Relaxed structures: Rb2PuCl6

Films of Rb2PuCl6 with (10-10) faces were cut to different thicknesses. Each has the bulk's composition, and bare surfaces. The in-plane lattice was held at the bulk's, and all atoms relaxed.

The (10-10) surface of Rb2PuCl6 (P-3m1), 6.3 Å film, spin-polarized, relaxed in PBEsol:
9
Lattice="7.2335 0 0 0 5.8831 0 0 0 17.2779" pbc="T T F"
Cl 3.617 1.516 6.598
Rb 0 1.577 6.956
Cl 1.719 4.531 7.506
Cl 5.515 4.531 7.506
Pu 3.617 0 8.639
Cl 1.719 1.352 9.772
Cl 5.515 1.352 9.772
Rb 0 4.306 10.322
Cl 3.617 4.367 10.68

The (10-10) surface of Rb2PuCl6 (P-3m1), 12.5 Å film, spin-polarized, relaxed in PBEsol:
18
Lattice="7.2335 0 0 0 5.8831 0 0 0 23.5426" pbc="T T F"
Cl 3.617 1.479 6.548
Rb 0 1.61 7.013
Cl 1.688 4.518 7.553
Cl 5.545 4.518 7.553
Pu 3.617 5.857 8.594
Cl 1.794 1.393 9.766
Cl 5.44 1.393 9.766
Cl 3.617 4.414 10.718
Rb 0 4.426 10.774
Cl 0 1.469 12.825
Rb 3.617 1.457 12.768
Cl 1.823 4.49 13.777
Cl 5.41 4.49 13.777
Pu 0 0.026 14.948
Cl 1.928 1.365 15.989
Cl 5.305 1.365 15.989
Rb 3.617 4.273 16.53
Cl 0 4.404 16.994

The (10-10) surface of Rb2PuCl6 (P-3m1), 18.8 Å film, spin-polarized, relaxed in PBEsol:
27
Lattice="7.2335 0 0 0 5.8831 0 0 0 29.8072" pbc="T T F"
Cl 3.617 1.477 6.543
Rb 0 1.611 7.008
Cl 1.689 4.52 7.559
Cl 5.545 4.52 7.559
Pu 3.617 5.864 8.596
Cl 1.795 1.406 9.758
Cl 5.439 1.406 9.758
Cl 3.617 4.431 10.728
Rb 0 4.423 10.758
Cl 0 1.442 12.783
Rb 3.617 1.488 12.798
Cl 1.853 4.477 13.817
Cl 5.38 4.477 13.817
Pu 0 0 14.904
Cl 1.853 1.406 15.99
Cl 5.38 1.406 15.99
Cl 0 4.441 17.024
Rb 3.617 4.395 17.009
Rb 0 1.46 19.049
Cl 3.617 1.452 19.079
Cl 1.795 4.477 20.049
Cl 5.439 4.477 20.049
Pu 3.617 0.019 21.211
Cl 1.689 1.363 22.248
Cl 5.545 1.363 22.248
Rb 0 4.272 22.8
Cl 3.617 4.406 23.264
